Relaxed structures: In3AlS6

Shear strain was applied to In3AlS6 between [100] and [010]. The strain is the decrease of the right angle between them, in hundredths of a radian. Indices refer to the conventional cell of the ordered crystal (Cm). Only the atoms relaxed in the strained cells.

In3AlS6 (Cm), relaxed in LDA (CP2K):
{"group": "Cm", "cell": {"a": 6.523, "b": 3.727, "c": 17.831, "beta": 96.87}, "sites": [["Al", "2a", 0.1892, 0, 0.1148], ["In", "2a", 0.1156, 0.5, 0.3993], ["In", "2a", 0.2851, 0.5, 0.9015], ["In", "2a", 0.3712, 0, 0.6011], ["S", "2a", 0.0381, 0.5, 0.165], ["S", "2a", 0.1481, 0, 0.9921], ["S", "2a", 0.2217, 0.5, 0.6701], ["S", "2a", 0.2623, 0, 0.3285], ["S", "2a", 0.4294, 0, 0.8301], ["S", "2a", 0.4392, 0.5, 0.4977]]}

In3AlS6 (Cm), +1.2% shear strain between [100] and [010], relaxed in r2SCAN+D3(BJ) (our DFT code) (doubtful: the cells may differ in a second way, such as a distortion that only some of them made, so their differences needn't come from the stated change):
10
Lattice="-3.3004 -1.8999 -0.0048 -3.2779 1.8604 -0.0047 2.1478 0.0131 -18.1156" pbc="T T T"
Al -3.435 -0.011 -16.07
S -1.249 0.008 -15.201
S -3.422 -0.007 -12.129
In -1.234 0.045 -10.876
S -2.564 1.644 -9.11
In -3.315 0.011 -7.239
S -1.145 0.051 -6.034
S -3.374 -0.011 -3.021
In -1.19 0.011 -1.761
S -5.577 -0.019 -0.131

In3AlS6 (Cm), +1.2% shear strain between [100] and [010], relaxed in rVV10 (our DFT code) (doubtful: the cells may differ in a second way, such as a distortion that only some of them made, so their differences needn't come from the stated change):
10
Lattice="-3.3617 -1.9336 -0.0003 -3.3387 1.8934 -0.0003 2.2123 0.0133 -18.164" pbc="T T T"
Al -3.478 -0.014 -16.084
S -1.25 0.004 -15.215
S -3.48 -0.024 -12.217
In -1.245 0.036 -10.941
S -2.616 1.607 -9.138
In -3.359 0.043 -7.205
S -1.143 0.09 -5.982
S -3.431 0.001 -3.059
In -1.205 0.023 -1.779
S -5.678 -0.014 -0.121

In3AlS6 (Cm), +1.2% shear strain between [100] and [010], relaxed in HSE06+D3(BJ) (our DFT code) (doubtful: the cells may differ in a second way, such as a distortion that only some of them made, so their differences needn't come from the stated change):
10
Lattice="-3.2743 -1.885 -0.0037 -3.2519 1.8458 -0.0037 2.136 0.0129 -17.6753" pbc="T T T"
Al -3.404 -0.011 -15.643
S -1.236 0.01 -14.78
S -3.395 -0.013 -11.881
In -1.222 0.04 -10.635
S -2.537 1.613 -8.889
In -3.291 0.017 -7.029
S -1.135 0.058 -5.839
S -3.343 -0.007 -2.999
In -1.176 0.015 -1.748
S -5.532 -0.015 -0.135

In3AlS6 (Cm), +1.2% shear strain between [100] and [010], relaxed in LDA (CP2K) (doubtful: the cells may differ in a second way, such as a distortion that only some of them made, so their differences needn't come from the stated change):
10
Lattice="-3.2727 -1.8832 -0.0019 -3.2504 1.8441 -0.0018 2.1453 0.0129 -17.7042" pbc="T T T"
Al -3.394 -0.012 -15.674
S -1.226 0.008 -14.787
S -3.376 -0.002 -11.901
In -1.21 0.049 -10.642
S 0.713 -0.197 -8.894
In -3.274 -0.002 -7.055
S -1.122 0.04 -5.837
S -3.352 -0.013 -3.01
In -1.185 0.009 -1.744
S -5.537 -0.018 -0.143

In3AlS6 (Cm), +2.4% shear strain between [100] and [010], relaxed in r2SCAN+D3(BJ) (our DFT code) (doubtful: the cells may differ in a second way, such as a distortion that only some of them made, so their differences needn't come from the stated change):
10
Lattice="-3.3117 -1.9197 -0.0048 -3.2666 1.8407 -0.0047 2.1478 0.0261 -18.1156" pbc="T T T"
Al -3.436 -0.029 -16.07
S -1.25 0.011 -15.201
S -3.42 -0.021 -12.132
In -1.23 0.056 -10.881
S -2.567 1.619 -9.106
In -3.309 -0.024 -7.237
S -1.141 0.04 -6.031
S -3.373 -0.04 -3.021
In -1.189 0.004 -1.762
S -5.578 -0.053 -0.131

In3AlS6 (Cm), +2.4% shear strain between [100] and [010], relaxed in rVV10 (our DFT code) (doubtful: the cells may differ in a second way, such as a distortion that only some of them made, so their differences needn't come from the stated change):
10
Lattice="-3.3732 -1.9537 -0.0003 -3.3273 1.8733 -0.0003 2.2123 0.0266 -18.164" pbc="T T T"
Al -3.479 -0.03 -16.085
S -1.251 0.008 -15.215
S -3.477 -0.042 -12.218
In -1.242 0.043 -10.944
S -2.621 1.589 -9.133
In -3.35 0.004 -7.205
S -1.137 0.076 -5.98
S -3.431 -0.027 -3.06
In -1.205 0.016 -1.78
S -5.679 -0.046 -0.122

In3AlS6 (Cm), +2.4% shear strain between [100] and [010], relaxed in HSE06+D3(BJ) (our DFT code) (doubtful: the cells may differ in a second way, such as a distortion that only some of them made, so their differences needn't come from the stated change):
10
Lattice="-3.2855 -1.9046 -0.0037 -3.2407 1.8262 -0.0037 2.136 0.0259 -17.6753" pbc="T T T"
Al -3.403 -0.026 -15.644
S -1.235 0.015 -14.782
S -3.393 -0.027 -11.882
In -1.221 0.05 -10.639
S -2.542 1.591 -8.886
In -3.287 -0.018 -7.028
S -1.133 0.047 -5.836
S -3.34 -0.038 -3
In -1.174 0.006 -1.748
S -5.53 -0.049 -0.136

In3AlS6 (Cm), +2.4% shear strain between [100] and [010], relaxed in LDA (CP2K) (doubtful: the cells may differ in a second way, such as a distortion that only some of them made, so their differences needn't come from the stated change):
10
Lattice="-3.2839 -1.9028 -0.0019 -3.2392 1.8245 -0.0018 2.1453 0.0259 -17.7042" pbc="T T T"
Al -3.392 -0.027 -15.675
S -1.224 0.013 -14.788
S -3.377 -0.019 -11.904
In -1.209 0.057 -10.647
S -2.538 1.614 -8.892
In -3.276 -0.031 -7.052
S -1.125 0.035 -5.834
S -3.347 -0.044 -3.01
In -1.181 0 -1.744
S -5.534 -0.049 -0.143

In3AlS6 (Cm), +3.6% shear strain between [100] and [010], relaxed in r2SCAN+D3(BJ) (our DFT code) (doubtful: the cells may differ in a second way, such as a distortion that only some of them made, so their differences needn't come from the stated change):
10
Lattice="-3.323 -1.9395 -0.0048 -3.2553 1.8209 -0.0047 2.1478 0.0392 -18.1156" pbc="T T T"
Al -3.436 -0.046 -16.071
S -1.251 0.013 -15.202
S -3.418 -0.035 -12.134
In -1.227 0.067 -10.884
S -2.568 1.595 -9.102
In -3.305 -0.057 -7.236
S -1.139 0.032 -6.029
S -3.372 -0.071 -3.021
In -1.188 -0.006 -1.763
S -5.578 -0.088 -0.132

In3AlS6 (Cm), +3.6% shear strain between [100] and [010], relaxed in rVV10 (our DFT code) (doubtful: the cells may differ in a second way, such as a distortion that only some of them made, so their differences needn't come from the stated change):
10
Lattice="-3.3847 -1.9738 -0.0003 -3.3158 1.8532 -0.0003 2.2123 0.0398 -18.164" pbc="T T T"
Al -3.479 -0.046 -16.085
S -1.252 0.011 -15.215
S -3.476 -0.057 -12.218
In -1.24 0.053 -10.946
S -2.624 1.573 -9.128
In -3.344 -0.032 -7.205
S -1.133 0.064 -5.979
S -3.431 -0.061 -3.061
In -1.205 0.005 -1.781
S -5.68 -0.082 -0.122

In3AlS6 (Cm), +3.6% shear strain between [100] and [010], relaxed in HSE06+D3(BJ) (our DFT code) (doubtful: the cells may differ in a second way, such as a distortion that only some of them made, so their differences needn't come from the stated change):
10
Lattice="-3.2967 -1.9242 -0.0037 -3.2296 1.8066 -0.0037 2.136 0.0388 -17.6753" pbc="T T T"
Al -3.403 -0.038 -15.644
S -1.235 0.023 -14.782
S -3.394 -0.049 -11.884
In -1.22 0.054 -10.642
S -2.544 1.566 -8.882
In -3.281 -0.051 -7.027
S -1.129 0.039 -5.835
S -3.34 -0.068 -3
In -1.173 -0.002 -1.749
S -5.53 -0.08 -0.136

In3AlS6 (Cm), +3.6% shear strain between [100] and [010], relaxed in LDA (CP2K) (doubtful: the cells may differ in a second way, such as a distortion that only some of them made, so their differences needn't come from the stated change):
10
Lattice="-3.2951 -1.9224 -0.0019 -3.228 1.8049 -0.0018 2.1453 0.0388 -17.7042" pbc="T T T"
Al -3.393 -0.04 -15.675
S -1.226 0.019 -14.788
S -3.374 -0.04 -11.906
In -1.205 0.06 -10.65
S -2.537 1.585 -8.889
In -3.271 -0.063 -7.05
S -1.12 0.027 -5.832
S -3.348 -0.072 -3.011
In -1.182 -0.006 -1.745
S -5.535 -0.077 -0.143
